Relaxed structures: CaWO4

The amount of Bi in CaWO4 was varied, by putting it in place of one Ca atom in cells of 48 and 24 atoms. In each cell the atoms and the lattice relaxed.

CaWO4 (I41/a), relaxed in HISS:
{"group": "I4_1/a", "origin": 2, "cell": {"a": 5.24, "c": 11.304}, "sites": [["Ca", "4b", 0, 0.25, 0.625], ["O", "16f", 0.1519, 0.011, 0.2106], ["W", "4a", 0, 0.25, 0.125]]}

Bi substituting for Ca in CaWO4 (I41/a), 12.5% Bi, spin-polarized, relaxed in r2SCAN:
{"group": "I-4", "cell": {"a": 7.431, "c": 22.714}, "sites": [["Bi", "2c", 0, 0.5, 0.25], ["Ca", "2a", 0, 0, 0], ["Ca", "2b", 0, 0, 0.5], ["Ca", "2d", 0, 0.5, 0.75], ["Ca", "8g", 0.2478, 0.2522, 0.6253], ["O", "8g", 0.0425, 0.3029, 0.5427], ["O", "8g", 0.0426, 0.3026, 0.0433], ["O", "8g", 0.0444, 0.7975, 0.2923], ["O", "8g", 0.045, 0.7978, 0.7919], ["O", "8g", 0.0512, 0.7081, 0.1669], ["O", "8g", 0.0516, 0.2062, 0.4184], ["O", "8g", 0.0517, 0.2072, 0.9186], ["O", "8g", 0.053, 0.7078, 0.6668], ["W", "4e", 0, 0, 0.2494], ["W", "4f", 0, 0.5, 0.0004], ["W", "8g", 0.2494, 0.7499, 0.6238]]}

Bi substituting for Ca in CaWO4 (I41/a), 12.5% Bi, spin-polarized, relaxed in PBEsol:
{"group": "I-4", "cell": {"a": 7.405, "c": 22.535}, "sites": [["Bi", "2c", 0, 0.5, 0.25], ["Ca", "2a", 0, 0, 0], ["Ca", "2b", 0, 0, 0.5], ["Ca", "2d", 0, 0.5, 0.75], ["Ca", "8g", 0.2478, 0.2521, 0.6251], ["O", "8g", 0.04, 0.3015, 0.5433], ["O", "8g", 0.0403, 0.3013, 0.0439], ["O", "8g", 0.0444, 0.798, 0.293], ["O", "8g", 0.0453, 0.7974, 0.7924], ["O", "8g", 0.0491, 0.2081, 0.9193], ["O", "8g", 0.0492, 0.207, 0.4191], ["O", "8g", 0.051, 0.7094, 0.1672], ["O", "8g", 0.0525, 0.7081, 0.6671], ["W", "4e", 0, 0, 0.2494], ["W", "4f", 0, 0.5, 0.0004], ["W", "8g", 0.2492, 0.7497, 0.6231]]}

Bi substituting for Ca in CaWO4 (I41/a), 12.5% Bi, spin-polarized, relaxed in HSE06:
{"group": "I-4", "cell": {"a": 7.45, "c": 22.855}, "sites": [["Bi", "2c", 0, 0.5, 0.25], ["Ca", "2a", 0, 0, 0], ["Ca", "2b", 0, 0, 0.5], ["Ca", "2d", 0, 0.5, 0.75], ["Ca", "8g", 0.2478, 0.7481, 0.8745], ["O", "8g", 0.0444, 0.7987, 0.2917], ["O", "8g", 0.0445, 0.3049, 0.5423], ["O", "8g", 0.0448, 0.3046, 0.0428], ["O", "8g", 0.0452, 0.7991, 0.7915], ["O", "8g", 0.0527, 0.7061, 0.1665], ["O", "8g", 0.0543, 0.2049, 0.418], ["O", "8g", 0.0544, 0.7067, 0.6664], ["O", "8g", 0.0544, 0.2056, 0.918], ["W", "4e", 0, 0, 0.2493], ["W", "4f", 0, 0.5, 0.0003], ["W", "8g", 0.2494, 0.75, 0.6242]]}

Bi substituting for Ca in CaWO4 (I41/a), 12.5% Bi, spin-polarized, relaxed in HISS:
{"group": "I-4", "cell": {"a": 7.418, "c": 22.644}, "sites": [["Bi", "2c", 0, 0.5, 0.25], ["Ca", "2a", 0, 0, 0], ["Ca", "2b", 0, 0, 0.5], ["Ca", "2d", 0, 0.5, 0.75], ["Ca", "8g", 0.2481, 0.7482, 0.8744], ["O", "8g", 0.0424, 0.7974, 0.2916], ["O", "8g", 0.0429, 0.7983, 0.7919], ["O", "8g", 0.0431, 0.3046, 0.5425], ["O", "8g", 0.0434, 0.3045, 0.0429], ["O", "8g", 0.0524, 0.7079, 0.1669], ["O", "8g", 0.0538, 0.7089, 0.6668], ["O", "8g", 0.0545, 0.2068, 0.418], ["O", "8g", 0.0545, 0.2076, 0.9182], ["W", "4e", 0, 0, 0.249], ["W", "4f", 0, 0.5, 0.0002], ["W", "8g", 0.2492, 0.7499, 0.6244]]}

Bi substituting for Ca in CaWO4 (I41/a), 25% Bi, spin-polarized, relaxed in r2SCAN:
24
Lattice="-2.6296 2.6446 5.6854 2.6296 -2.6446 5.6854 5.2422 5.2722 0" pbc="T T T"
O 1.344 1.815 0.961
O 3.877 3.463 0.967
W 2.625 -0.004 2.843
Ca 5.246 2.632 2.843
W 2.617 5.276 2.875
O 1.792 1.278 3.816
O 3.465 3.959 3.788
O -0.84 1.257 4.732
O 4.423 1.26 4.714
O 0.831 4.023 4.732
O 6.07 4.003 4.714
W 5.25 0.01 5.682
Ca 7.84 2.602 5.682
Ca 2.653 2.662 5.682
W 5.243 5.254 5.682
O 1.277 0.821 6.647
O 3.986 4.445 6.653
O -1.273 1.82 7.563
O 3.946 1.783 7.578
O 1.264 3.46 7.563
O 6.547 3.48 7.578
Bi 2.625 -0.004 8.494
O 0.829 1.358 9.502
O 4.398 3.949 9.474

Bi substituting for Ca in CaWO4 (I41/a), 25% Bi, spin-polarized, relaxed in PBEsol:
24
Lattice="-2.6214 2.6173 5.6414 2.6214 -2.6173 5.6414 5.2652 5.2569 0" pbc="T T T"
W 2.636 2.646 0.015
O 1.357 1.784 0.969
O 3.901 3.473 0.975
Ca 5.26 2.634 2.823
W 2.638 5.251 2.828
O 1.797 1.278 3.791
O 3.479 3.963 3.773
O -0.842 1.253 4.683
O 4.43 1.277 4.677
O 0.854 3.993 4.683
O 6.089 3.991 4.677
Ca 2.657 2.65 5.637
W 5.262 5.24 5.656
O 1.275 0.844 6.611
O 3.997 4.412 6.616
O -1.277 1.784 7.492
O 3.978 1.779 7.488
O 1.288 3.462 7.492
O 6.541 3.489 7.488
W 0.006 2.623 8.437
Bi 2.627 0.006 8.457
O 0.835 1.35 9.432
O 4.419 3.922 9.414
Ca 5.241 5.235 11.278
